Relaxed structures: Ga3Al3As2Sb4

Biaxial strain was applied to Ga3Al3As2Sb4 in the (100) plane. Positive strain is tensile. Indices refer to the conventional cell of the ordered crystal (Cm). The atoms and the rest of the lattice relaxed, so that the only stress is the imposed one.

Ga3Al3As2Sb4 (Cm), relaxed in r2SCAN (VASP):
{"group": "Cm", "cell": {"a": 21.925, "b": 4.228, "c": 6.968, "beta": 90.02}, "sites": [["Al", "2a", 0.0608, 0.5, 0.9903], ["Al", "2a", 0.2163, 0, 0.9898], ["Al", "2a", 0.4389, 0, 0.4904], ["As", "2a", 0.1101, 0, 0.8757], ["As", "2a", 0.3896, 0.5, 0.376], ["Ga", "2a", 0.1116, 0, 0.5195], ["Ga", "2a", 0.2834, 0.5, 0.492], ["Ga", "2a", 0.3888, 0.5, 0.0199], ["Sb", "2a", 0.0554, 0.5, 0.376], ["Sb", "2a", 0.223, 0, 0.3722], ["Sb", "2a", 0.2776, 0.5, 0.8715], ["Sb", "2a", 0.4446, 0, 0.876]]}

Ga3Al3As2Sb4 (Cm), relaxed in PBEsol (GPAW):
{"group": "Cm", "cell": {"a": 21.868, "b": 4.222, "c": 6.945, "beta": 90.02}, "sites": [["Al", "2a", 0.0605, 0.5, 0.9908], ["Al", "2a", 0.2165, 0, 0.9899], ["Al", "2a", 0.4392, 0, 0.4909], ["As", "2a", 0.1099, 0, 0.876], ["As", "2a", 0.3898, 0.5, 0.3764], ["Ga", "2a", 0.1115, 0, 0.5181], ["Ga", "2a", 0.283, 0.5, 0.4924], ["Ga", "2a", 0.3889, 0.5, 0.0188], ["Sb", "2a", 0.0554, 0.5, 0.3759], ["Sb", "2a", 0.2229, 0, 0.3722], ["Sb", "2a", 0.2776, 0.5, 0.872], ["Sb", "2a", 0.4447, 0, 0.876]]}

Ga3Al3As2Sb4 (Cm), -0.8% biaxial strain in the (100) plane, relaxed in r2SCAN (VASP):
{"group": "Cm", "cell": {"a": 22.026, "b": 4.194, "c": 6.912, "beta": 90.02}, "sites": [["Al", "2a", 0.0609, 0.5, 0.99], ["Al", "2a", 0.2163, 0, 0.9891], ["Al", "2a", 0.4388, 0, 0.4902], ["As", "2a", 0.1106, 0, 0.8762], ["As", "2a", 0.389, 0.5, 0.3764], ["Ga", "2a", 0.1115, 0, 0.5191], ["Ga", "2a", 0.2833, 0.5, 0.4915], ["Ga", "2a", 0.3889, 0.5, 0.0195], ["Sb", "2a", 0.0548, 0.5, 0.3764], ["Sb", "2a", 0.2225, 0, 0.3726], ["Sb", "2a", 0.2782, 0.5, 0.872], ["Sb", "2a", 0.4452, 0, 0.8764]]}

Ga3Al3As2Sb4 (Cm), -0.8% biaxial strain in the (100) plane, relaxed in PBEsol (GPAW):
{"group": "Cm", "cell": {"a": 21.983, "b": 4.188, "c": 6.889, "beta": 90.02}, "sites": [["Al", "2a", 0.0606, 0.5, 0.9905], ["Al", "2a", 0.2165, 0, 0.9891], ["Al", "2a", 0.4391, 0, 0.4905], ["As", "2a", 0.1104, 0, 0.8765], ["As", "2a", 0.3892, 0.5, 0.377], ["Ga", "2a", 0.1115, 0, 0.5176], ["Ga", "2a", 0.2829, 0.5, 0.4919], ["Ga", "2a", 0.389, 0.5, 0.0183], ["Sb", "2a", 0.0548, 0.5, 0.3764], ["Sb", "2a", 0.2224, 0, 0.3726], ["Sb", "2a", 0.2783, 0.5, 0.8726], ["Sb", "2a", 0.4453, 0, 0.8763]]}

Ga3Al3As2Sb4 (Cm), -1.6% biaxial strain in the (100) plane, relaxed in r2SCAN (VASP):
{"group": "Cm", "cell": {"a": 22.133, "b": 4.16, "c": 6.856, "beta": 90.02}, "sites": [["Al", "2a", 0.0609, 0.5, 0.9898], ["Al", "2a", 0.2163, 0, 0.9885], ["Al", "2a", 0.4387, 0, 0.4899], ["As", "2a", 0.111, 0, 0.8767], ["As", "2a", 0.3886, 0.5, 0.3769], ["Ga", "2a", 0.1116, 0, 0.5185], ["Ga", "2a", 0.2833, 0.5, 0.4909], ["Ga", "2a", 0.3888, 0.5, 0.019], ["Sb", "2a", 0.0543, 0.5, 0.377], ["Sb", "2a", 0.2221, 0, 0.3729], ["Sb", "2a", 0.2787, 0.5, 0.8726], ["Sb", "2a", 0.4457, 0, 0.8769]]}

Ga3Al3As2Sb4 (Cm), -1.6% biaxial strain in the (100) plane, relaxed in PBEsol (GPAW):
{"group": "Cm", "cell": {"a": 22.102, "b": 4.154, "c": 6.834, "beta": 90.02}, "sites": [["Al", "2a", 0.061, 0.5, 0.51], ["Al", "2a", 0.2834, 0.5, 0.0117], ["Al", "2a", 0.4393, 0, 0.0099], ["As", "2a", 0.1114, 0, 0.6224], ["As", "2a", 0.389, 0.5, 0.1228], ["Ga", "2a", 0.1109, 0, 0.9821], ["Ga", "2a", 0.2172, 0, 0.5086], ["Ga", "2a", 0.3886, 0.5, 0.4829], ["Sb", "2a", 0.0541, 0.5, 0.1233], ["Sb", "2a", 0.2211, 0, 0.1266], ["Sb", "2a", 0.2781, 0.5, 0.6271], ["Sb", "2a", 0.4459, 0, 0.6232]]}

Ga3Al3As2Sb4 (Cm), -2.4% biaxial strain in the (100) plane, relaxed in r2SCAN (VASP):
{"group": "Cm", "cell": {"a": 22.245, "b": 4.126, "c": 6.8, "beta": 90.02}, "sites": [["Al", "2a", 0.0611, 0.5, 0.9894], ["Al", "2a", 0.2164, 0, 0.9877], ["Al", "2a", 0.4385, 0, 0.4894], ["As", "2a", 0.1116, 0, 0.8773], ["As", "2a", 0.3879, 0.5, 0.3774], ["Ga", "2a", 0.1114, 0, 0.5179], ["Ga", "2a", 0.2832, 0.5, 0.4905], ["Ga", "2a", 0.389, 0.5, 0.0185], ["Sb", "2a", 0.0536, 0.5, 0.3774], ["Sb", "2a", 0.2215, 0, 0.3734], ["Sb", "2a", 0.2793, 0.5, 0.8733], ["Sb", "2a", 0.4464, 0, 0.8772]]}

Ga3Al3As2Sb4 (Cm), -2.4% biaxial strain in the (100) plane, relaxed in PBEsol (GPAW):
{"group": "Cm", "cell": {"a": 22.229, "b": 4.12, "c": 6.778, "beta": 90.02}, "sites": [["Al", "2a", 0.0613, 0.5, 0.5105], ["Al", "2a", 0.2832, 0.5, 0.0127], ["Al", "2a", 0.439, 0, 0.0103], ["As", "2a", 0.1122, 0, 0.6217], ["As", "2a", 0.3883, 0.5, 0.1221], ["Ga", "2a", 0.1106, 0, 0.9826], ["Ga", "2a", 0.2175, 0, 0.5092], ["Ga", "2a", 0.3888, 0.5, 0.4835], ["Sb", "2a", 0.0533, 0.5, 0.1229], ["Sb", "2a", 0.2203, 0, 0.1259], ["Sb", "2a", 0.2789, 0.5, 0.6267], ["Sb", "2a", 0.4467, 0, 0.6226]]}

Ga3Al3As2Sb4 (Cm), -2.4% biaxial strain in the (100) plane, other dimensions held, relaxed in r2SCAN (VASP):
{"group": "Cm", "cell": {"a": 21.926, "b": 4.126, "c": 6.8, "beta": 90.02}, "sites": [["Al", "2a", 0.0609, 0.5, 0.9898], ["Al", "2a", 0.2162, 0, 0.9884], ["Al", "2a", 0.4387, 0, 0.4899], ["As", "2a", 0.1108, 0, 0.8768], ["As", "2a", 0.3887, 0.5, 0.377], ["Ga", "2a", 0.1116, 0, 0.5186], ["Ga", "2a", 0.2834, 0.5, 0.4908], ["Ga", "2a", 0.3889, 0.5, 0.0191], ["Sb", "2a", 0.0543, 0.5, 0.3769], ["Sb", "2a", 0.2221, 0, 0.3729], ["Sb", "2a", 0.2787, 0.5, 0.8725], ["Sb", "2a", 0.4457, 0, 0.8767]]}

Ga3Al3As2Sb4 (Cm), -2.4% biaxial strain in the (100) plane, other dimensions held, relaxed in PBEsol (GPAW):
{"group": "Cm", "cell": {"a": 21.868, "b": 4.12, "c": 6.778, "beta": 90.02}, "sites": [["Al", "2a", 0.0611, 0.5, 0.51], ["Al", "2a", 0.2835, 0.5, 0.0119], ["Al", "2a", 0.4392, 0, 0.0098], ["As", "2a", 0.1113, 0, 0.6222], ["As", "2a", 0.3892, 0.5, 0.1227], ["Ga", "2a", 0.1108, 0, 0.9817], ["Ga", "2a", 0.2172, 0, 0.5086], ["Ga", "2a", 0.3887, 0.5, 0.4827], ["Sb", "2a", 0.054, 0.5, 0.1236], ["Sb", "2a", 0.221, 0, 0.1267], ["Sb", "2a", 0.2782, 0.5, 0.6273], ["Sb", "2a", 0.4459, 0, 0.6234]]}
